Crystal record: TiCuRhGa (F-43m)

TiCuRhGa was modelled from TiIrRhGa (I-4m2) by replacing Ir by Cu.

Method
r2SCAN: meta-GGA DFT, gave the structure
HSE06: hybrid DFT, relaxed for itself

Computing times, on virtual CPUs of a shared Intel Xeon server
Method | k-points | One run
r2SCAN | 13×13×13 | 2.6 min on 1 CPU
r2SCAN+SOC | 13×13×13 | 3.1 min on 1 CPU
HSE06 | 12×12×12 | 71 s on 8 CPUs
One run is the wall time to compute the 4-atom cell from scratch, at fixed geometry with those k-points, plus any analysis of its bands, orbitals and charges, which differs between methods.

A machine-learned potential finds that this structure, once disturbed, distorts and gains at least 7 meV per atom. The plasma energy is the unscreened one, from the bands' slopes on the Fermi surface, which was sampled on a fine grid of its own, and not on the k-mesh. It is not the plasmon's energy, which is shifted by transitions between bands. Among metals that have been measured, Drude fits to optical data mostly come within 10% of such values for simple and noble metals. They are up to about 40% lower for transition metals and their compounds, and lower still for strongly correlated ones. The product ρλ of resistivity and mean free path follows from the Fermi surface alone, which was sampled on a fine grid of its own, and not on the k-mesh. It assumes one mean free path λ for all electrons, and gives neither ρ nor λ by itself. The smaller it is, the less resistivity a thin film's or wire's surfaces add. As a guide to real films it is rough: among metals that have been measured, fits to resistivity against thickness match it for some, and are larger for most, at times tenfold. HSE06 tends to make a metal's bands too wide and its moments too large, so a GGA is often nearer to measurement.

Structure
Cubic, F-43m (No. 216), with a = 6.043 Å
Ti 4a (0, 0, 0)
Ga 4b (0, 0, 1/2)
Rh 4d (1/4, 1/4, 3/4)
Cu 4c (1/4, 1/4, 1/4)

Properties
Method | Formation energy (eV/atom) | Volume per atom (Å³) | Drude plasma energy (mean over directions), in eV | Resistivity times mean free path, ρλ (mean over directions), in 10⁻¹⁶ Ω m²
r2SCAN | −0.562 | 13.79 | 3.86 | 10.9
HSE06 | −0.637 | 13.84 | n/a | n/a

It has no band gap in r2SCAN. It has none in HSE06 either.

Stability
At 0 K, PBEsol in a DFT program finds no imaginary vibration at the zone centre.